Relaxed structures: MnPtNi2

In MnPtNi2, a fraction x of the Pt atoms was replaced by Pd. Every composition used one cell of 12 atoms with 3 of these sites, and the atoms and the lattice relaxed.

MnPtNi2 (C2/m), spin-polarized, relaxed in r2SCAN (our DFT code):
{"group": "C2/m", "cell": {"a": 5.223, "b": 5.225, "c": 3.681, "beta": 90.02}, "sites": [["Mn", "2a", 0, 0, 0], ["Ni", "4f", 0.25, 0.25, 0.5], ["Pt", "2b", 0, 0.5, 0]]}

MnPtNi2 (C2/m), spin-polarized, relaxed in PBEsol (our DFT code):
{"group": "C2/m", "cell": {"a": 5.156, "b": 5.153, "c": 3.642, "beta": 90.04}, "sites": [["Mn", "2a", 0, 0, 0], ["Ni", "4f", 0.25, 0.25, 0.5], ["Pt", "2b", 0, 0.5, 0]]}

MnPtNi2 (C2/m), spin-polarized, relaxed in SOGGA (VASP):
{"group": "C2/m", "cell": {"a": 5.141, "b": 5.138, "c": 3.627, "beta": 90.03}, "sites": [["Mn", "2a", 0, 0, 0], ["Ni", "4f", 0.25, 0.25, 0.5], ["Pt", "2b", 0, 0.5, 0]]}

MnPtNi2 (C2/m), spin-polarized, relaxed in r2SCAN+rVV10 (our DFT code):
{"group": "C2/m", "cell": {"a": 5.202, "b": 5.203, "c": 3.667, "beta": 90.02}, "sites": [["Mn", "2a", 0, 0, 0], ["Ni", "4f", 0.25, 0.25, 0.5], ["Pt", "2b", 0, 0.5, 0]]}

MnPtNi2 (C2/m), spin-polarized, relaxed in HSE03 (our DFT code):
{"group": "C2/m", "cell": {"a": 5.218, "b": 5.216, "c": 3.922, "beta": 90.1}, "sites": [["Mn", "2a", 0, 0, 0], ["Ni", "4f", 0.25, 0.25, 0.5], ["Pt", "2b", 0, 0.5, 0]]}

MnPtNi2 (C2/m), spin-polarized, relaxed in HSE06 (our DFT code):
{"group": "C2/m", "cell": {"a": 5.207, "b": 5.207, "c": 3.937, "beta": 90.13}, "sites": [["Mn", "2a", 0, 0, 0], ["Ni", "4f", 0.25, 0.25, 0.5], ["Pt", "2b", 0, 0.5, 0]]}

Mn3PdPt2Ni6 (C2/m), spin-polarized, relaxed in PBEsol (our DFT code):
{"group": "C2/m", "cell": {"a": 8.91, "b": 5.15, "c": 6.31, "beta": 90.07}, "sites": [["Mn", "2d", 0, 0.5, 0.5], ["Mn", "4i", 0.1668, 0, 0.1664], ["Ni", "4f", 0.25, 0.25, 0.5], ["Ni", "8j", 0.0834, 0.2503, 0.8339], ["Pd", "2c", 0, 0, 0.5], ["Pt", "4i", 0.1668, 0.5, 0.169]]}

Mn3PdPt2Ni6 (C2/m), spin-polarized, relaxed in SOGGA (VASP):
{"group": "C2/m", "cell": {"a": 8.879, "b": 5.135, "c": 6.288, "beta": 90.12}, "sites": [["Mn", "2d", 0, 0.5, 0.5], ["Mn", "4i", 0.1668, 0, 0.1664], ["Ni", "4f", 0.25, 0.25, 0.5], ["Ni", "8j", 0.0834, 0.2503, 0.8339], ["Pd", "2c", 0, 0, 0.5], ["Pt", "4i", 0.1668, 0.5, 0.169]]}

Mn3PdPt2Ni6 (C2/m), spin-polarized, relaxed in r2SCAN+rVV10 (our DFT code):
{"group": "C2/m", "cell": {"a": 8.97, "b": 5.206, "c": 6.363, "beta": 90.37}, "sites": [["Mn", "2d", 0, 0.5, 0.5], ["Mn", "4i", 0.1667, 0, 0.1665], ["Ni", "4f", 0.25, 0.25, 0.5], ["Ni", "8j", 0.0834, 0.2501, 0.8336], ["Pd", "2c", 0, 0, 0.5], ["Pt", "4i", 0.1668, 0.5, 0.1685]]}

Mn3PdPt2Ni6 (C2/m), spin-polarized, relaxed in HSE03 (our DFT code):
{"group": "C2/m", "cell": {"a": 9.373, "b": 5.273, "c": 6.568, "beta": 92.34}, "sites": [["Mn", "2c", 0, 0, 0.5], ["Mn", "4i", 0.1649, 0.5, 0.8391], ["Ni", "4f", 0.25, 0.25, 0.5], ["Ni", "8j", 0.0839, 0.2442, 0.1652], ["Pd", "2d", 0, 0.5, 0.5], ["Pt", "4i", 0.1684, 0, 0.8268]]}

Mn3Pd2PtNi6 (C2/m), spin-polarized, relaxed in PBEsol (our DFT code):
{"group": "C2/m", "cell": {"a": 8.897, "b": 5.15, "c": 6.304, "beta": 90.19}, "sites": [["Mn", "2a", 0, 0, 0], ["Mn", "4i", 0.1665, 0.5, 0.6668], ["Ni", "4e", 0.25, 0.25, 0], ["Ni", "8j", 0.0833, 0.2501, 0.3328], ["Pd", "4i", 0.1665, 0, 0.6647], ["Pt", "2b", 0, 0.5, 0]]}

Mn3Pd2PtNi6 (C2/m), spin-polarized, relaxed in r2SCAN+rVV10 (our DFT code):
{"group": "C2/m", "cell": {"a": 8.952, "b": 5.208, "c": 6.359, "beta": 90.54}, "sites": [["Mn", "2a", 0, 0, 0], ["Mn", "4i", 0.1667, 0.5, 0.6667], ["Ni", "4e", 0.25, 0.25, 0], ["Ni", "8j", 0.0832, 0.25, 0.3331], ["Pd", "4i", 0.1666, 0, 0.6652], ["Pt", "2b", 0, 0.5, 0]]}

MnPdNi2 (C2/m), spin-polarized, relaxed in r2SCAN (our DFT code):
{"group": "C2/m", "cell": {"a": 5.224, "b": 5.228, "c": 3.653, "beta": 90.04}, "sites": [["Mn", "2a", 0, 0, 0], ["Ni", "4f", 0.25, 0.25, 0.5], ["Pd", "2b", 0, 0.5, 0]]}

MnPdNi2 (C2/m), spin-polarized, relaxed in PBEsol (our DFT code):
{"group": "C2/m", "cell": {"a": 5.153, "b": 5.151, "c": 3.619, "beta": 90.03}, "sites": [["Mn", "2a", 0, 0, 0], ["Ni", "4f", 0.25, 0.25, 0.5], ["Pd", "2b", 0, 0.5, 0]]}

MnPdNi2 (C2/m), spin-polarized, relaxed in r2SCAN+rVV10 (our DFT code):
{"group": "C2/m", "cell": {"a": 5.204, "b": 5.207, "c": 3.637, "beta": 90.05}, "sites": [["Mn", "2a", 0, 0, 0], ["Ni", "4f", 0.25, 0.25, 0.5], ["Pd", "2b", 0, 0.5, 0]]}
